Computed properties of MnNi2P (P4/mmm)

This crystal was modelled from MnNi2As (P4/mmm) by replacing As by P.

VASP relaxed the cell in r2SCAN, with PBE PAW potentials (P, Mn_pv, Ni), a 500 eV cutoff, Gaussian smearing of 0.1 eV. That geometry also served for SOGGA11 (VASP). A copy was also relaxed with PBEsol (VASP) and the machine-learned potential PET-OMat-S.

Computing times, on virtual CPUs of a shared Intel Xeon server
Method | k-points | One run
r2SCAN (VASP) | 11×11×6 | not given
PBEsol (VASP) | 11×11×6 | not given
SOGGA11 (VASP) | 11×11×6 | not given
PET-OMat-S | n/a | under 1 s on 1 CPU
PBEsol+DMFT (w2dynamics) | 16×16×16 | 14 min on 8 CPUs
One run is the wall time to compute the 8-atom cell from scratch, at fixed geometry with those k-points, plus any analysis of its bands, orbitals and charges, which differs between methods. DMFT's k-points and times are for primitive cells, which can have fewer atoms, and one run covers its bands and all the iterations of its loop.

A machine-learned potential finds that this structure, once disturbed, distorts and gains at least 95 meV per atom. r2SCAN tends to overstate a metal's moments. The formation energy's elemental references include antiferromagnetic fcc Mn and orthorhombic P. SOGGA11 is a GGA of the Minnesota family, which keeps the gradient expansion to second order and was otherwise fitted to molecules. The density of states is a broadened average over interpolated bands, and can be 20% or more from the value at the Fermi level itself. Bulk MnNi2P was computed with one antiparallel order, which can lower its symmetry. At its relaxed geometry under PBEsol, the parallel order ends about 125 meV per magnetic atom higher, and no other order was tried. That test may not hold for r2SCAN, which finds much larger moments.

Property | r2SCAN | PBEsol | PET-OMat-S | SOGGA11
Formation energy (eV/atom) | −0.343 | −0.359 | −0.265 | n/a
Volume per atom (Å³) | 11.19 | 10.65 | 11.04 | n/a
Bulk modulus (GPa) | n/a | n/a | 161 | n/a
Density of states within 0.4 eV of E_F (states/eV per atom) | 0.56 | 0.63 | n/a | 0.76

It has no band gap in r2SCAN, and the states at the Fermi level are mainly Ni d. Dynamical mean-field theory (PBEsol+DMFT in w2dynamics; U = 6 eV and J = 0.76 eV on Mn d; U = 8.5 eV and J = 0.93 eV on Ni d; a static U of 2 eV on P p) describes the paramagnet at 600 K. Such results depend on U and J, and some true Mott insulators stay metals. The paramagnet is a bad metal, in which d electrons of Mn scatter too strongly to form quasiparticles, so it has no mass enhancement. It has unscreened d moments of up to 2.9 μB.

At 0 K, PET-OMat-S finds it unstable, with imaginary vibration in a supercell of 32 atoms (down to 121i cm⁻¹).

Tetragonal, P4/mmm (No. 123), with a = 3.548 Å, c = 3.555 Å
Mn 1a (0, 0, 0)
Ni 2e (0, 1/2, 1/2)
P 1c (1/2, 1/2, 0)